Monoclinic Sr2YRuO6 from first principles

This crystal was built from Ba2LaRuO6 (P-1) by replacing Ba by Sr, then replacing La by Y.

VASP relaxed the cell in PBEsol, with PBE PAW potentials (O, Sr_sv, Y_sv, Ru_pv), a 520 eV cutoff, Gaussian smearing of 0.1 eV. That geometry also served for the hybrid HSE06 (VASP). A copy was also relaxed with r2SCAN (VASP).

Computing times, on virtual CPUs of a shared Intel Xeon server
Method | k-points | One run
PBEsol (VASP) | 6×6×6 | 3 min on 4 CPUs
r2SCAN (VASP) | 6×6×6 | 2 min on 16 CPUs
TM (VASP) | 6×6×6 | 5.8 min on 4 CPUs
HSE06 (VASP) | 4×4×4 | 52 min on 16 CPUs
One run is the wall time to compute the 10-atom cell from scratch, at fixed geometry with those k-points, plus any analysis of its bands, orbitals and charges, which differs between methods.

The spins were started parallel, and another order may lie lower.

Method | Band gap (eV) | Formation energy (eV/atom) | Spin moment per atom (μB) | Volume per atom (Å³)
PBEsol | 0.00 | −2.562 | 0.30 | 13.50
HSE06 | 2.13 | n/a | 0.30 | n/a
r2SCAN | 0.87 | −2.773 | 0.30 | 13.74

It has no band gap in PBEsol. PBEsol+DMFT in the program w2dynamics has no result, as its self-consistent loop didn't settle.

At 0 K, the machine-learned potential SevenNet-0 finds it unstable, with imaginary vibration in a supercell of 80 atoms (down to 61i cm⁻¹).

The crystal is monoclinic (C2/m). Its primitive cell in JSON:
{"lattice_angstrom": [[5.7147, 0.0222, -0.0046], [2.8607, 4.9732, 0.0105], [2.8348, 1.6687, 4.7637]], "species": ["O", "O", "O", "O", "O", "O", "Ru", "Sr", "Sr", "Y"], "fractional": [[0.2228, 0.3071, 0.6878], [0.7772, 0.6929, 0.3122], [0.2228, 0.7823, 0.6878], [0.7772, 0.2177, 0.3122], [0.3476, 0.7326, 0.1871], [0.6524, 0.2674, 0.8129], [0.5, 0.5, 0.5], [0.2421, 0.2467, 0.2645], [0.7579, 0.7533, 0.7355], [0.0, 0.0, 0.0]]}